Relaxed structures: GaAlSb2

Biaxial strain was applied to GaAlSb2 in the (10-10) plane. Positive strain is tensile. Indices refer to the conventional cell of the ordered crystal (P3m1). On the cubic axes of the simpler crystal in which Al and Ga aren't told apart, (10-10) is of the type {211}. The atoms and the rest of the lattice relaxed, so that the only stress is the imposed one.

GaAlSb2 (P3m1), -0.5% biaxial strain in the (10-10) plane, relaxed in PBEsol:
{"group": "Cm", "cell": {"a": 7.541, "b": 4.318, "c": 21.118, "beta": 90.14}, "sites": [["Al", "2a", 0.1664, 0.5, 0.3321], ["Al", "2a", 0.3329, 0, 0.6675], ["Al", "2a", 0.4997, 0.5, 0.4999], ["Ga", "2a", 0.1663, 0.5, 0.8343], ["Ga", "2a", 0.3331, 0, 0.1654], ["Ga", "2a", 0.4997, 0.5, 0.9998], ["Sb", "2a", 0.0003, 0, 0.6257], ["Sb", "2a", 0.0003, 0, 0.1246], ["Sb", "2a", 0.167, 0.5, 0.959], ["Sb", "2a", 0.167, 0.5, 0.458], ["Sb", "2a", 0.3336, 0, 0.7932], ["Sb", "2a", 0.3337, 0, 0.2905]]}

GaAlSb2 (P3m1), -1% biaxial strain in the (10-10) plane, relaxed in PBEsol:
{"group": "Cm", "cell": {"a": 7.567, "b": 4.296, "c": 21.012, "beta": 90.29}, "sites": [["Al", "2a", 0.1661, 0.5, 0.332], ["Al", "2a", 0.3325, 0, 0.6674], ["Al", "2a", 0.4993, 0.5, 0.4998], ["Ga", "2a", 0.1659, 0.5, 0.8342], ["Ga", "2a", 0.3328, 0, 0.1653], ["Ga", "2a", 0.4994, 0.5, 0.9997], ["Sb", "2a", 0.0006, 0, 0.6258], ["Sb", "2a", 0.0007, 0, 0.1247], ["Sb", "2a", 0.1673, 0.5, 0.9591], ["Sb", "2a", 0.1674, 0.5, 0.4581], ["Sb", "2a", 0.3339, 0, 0.7933], ["Sb", "2a", 0.3341, 0, 0.2906]]}

GaAlSb2 (P3m1), -1.5% biaxial strain in the (10-10) plane, relaxed in PBEsol:
{"group": "Cm", "cell": {"a": 7.593, "b": 4.274, "c": 20.906, "beta": 90.44}, "sites": [["Al", "2a", 0.1657, 0.5, 0.3319], ["Al", "2a", 0.3322, 0, 0.6673], ["Al", "2a", 0.499, 0.5, 0.4997], ["Ga", "2a", 0.1656, 0.5, 0.834], ["Ga", "2a", 0.3324, 0, 0.1652], ["Ga", "2a", 0.499, 0.5, 0.9995], ["Sb", "2a", 0.001, 0, 0.6259], ["Sb", "2a", 0.001, 0, 0.1248], ["Sb", "2a", 0.1676, 0.5, 0.9592], ["Sb", "2a", 0.1678, 0.5, 0.4582], ["Sb", "2a", 0.3342, 0, 0.7934], ["Sb", "2a", 0.3345, 0, 0.2907]]}

GaAlSb2 (P3m1), -1.5% biaxial strain in the (10-10) plane, other dimensions held, relaxed in PBEsol:
{"group": "Cm", "cell": {"a": 7.516, "b": 4.274, "c": 20.906, "beta": 90.0}, "sites": [["Al", "2a", 0.1657, 0.5, 0.332], ["Al", "2a", 0.3326, 0, 0.6675], ["Al", "2a", 0.4992, 0.5, 0.4998], ["Ga", "2a", 0.166, 0.5, 0.8342], ["Ga", "2a", 0.3324, 0, 0.1653], ["Ga", "2a", 0.4992, 0.5, 0.9997], ["Sb", "2a", 0.0006, 0, 0.1247], ["Sb", "2a", 0.001, 0, 0.6258], ["Sb", "2a", 0.1674, 0.5, 0.9591], ["Sb", "2a", 0.1675, 0.5, 0.4581], ["Sb", "2a", 0.3341, 0, 0.2905], ["Sb", "2a", 0.3342, 0, 0.7934]]}
